Relaxed structures: DyCu4In

In DyCu4In, one In atom in 4 was replaced by Zn or Cd. All runs used one cell of 24 atoms, in which the atoms and the lattice relaxed.

DyCu4In (F-43m), spin-polarized, relaxed in PBEsol:
{"group": "F-43m", "cell": {"a": 7.128}, "sites": [["Cu", "16e", 0.1245, 0.1245, 0.6245], ["Dy", "4a", 0, 0, 0], ["In", "4c", 0.25, 0.25, 0.25]]}

DyCu4In (F-43m), spin-polarized, relaxed in r2SCAN:
{"group": "F-43m", "cell": {"a": 7.178}, "sites": [["Cu", "16e", 0.1244, 0.1244, 0.6244], ["Dy", "4a", 0, 0, 0], ["In", "4c", 0.25, 0.25, 0.25]]}

Zn substituting for In in DyCu4In (F-43m), 1 in 4, spin-polarized, relaxed in PBEsol:
{"group": "P-43m", "cell": {"a": 7.095}, "sites": [["Cu", "4e", 0.3747, 0.3747, 0.3747], ["Cu", "12i", 0.1254, 0.1254, 0.3732], ["Dy", "4e", 0.2422, 0.2422, 0.7578], ["In", "3c", 0, 0.5, 0.5], ["Zn", "1a", 0, 0, 0]]}

Zn substituting for In in DyCu4In (F-43m), 1 in 4, spin-polarized, relaxed in r2SCAN:
{"group": "P-43m", "cell": {"a": 7.139}, "sites": [["Cu", "4e", 0.3746, 0.3746, 0.3746], ["Cu", "12i", 0.1254, 0.1254, 0.373], ["Dy", "4e", 0.2427, 0.2427, 0.7573], ["In", "3c", 0, 0.5, 0.5], ["Zn", "1a", 0, 0, 0]]}

Cd substituting for In in DyCu4In (F-43m), 1 in 4, spin-polarized, relaxed in PBEsol:
{"group": "P-43m", "cell": {"a": 7.123}, "sites": [["Cd", "1a", 0, 0, 0], ["Cu", "4e", 0.3746, 0.3746, 0.3746], ["Cu", "12i", 0.1257, 0.1257, 0.3742], ["Dy", "4e", 0.2469, 0.2469, 0.7531], ["In", "3c", 0, 0.5, 0.5]]}

Cd substituting for In in DyCu4In (F-43m), 1 in 4, spin-polarized, relaxed in r2SCAN (doubtful: the cells may be in different spin or electronic states, so their differences needn't come from the stated change):
{"group": "P-43m", "cell": {"a": 7.184}, "sites": [["Cd", "1a", 0, 0, 0], ["Cu", "4e", 0.3743, 0.3743, 0.3743], ["Cu", "12i", 0.1258, 0.1258, 0.3742], ["Dy", "4e", 0.2486, 0.2486, 0.7514], ["In", "3c", 0, 0.5, 0.5]]}
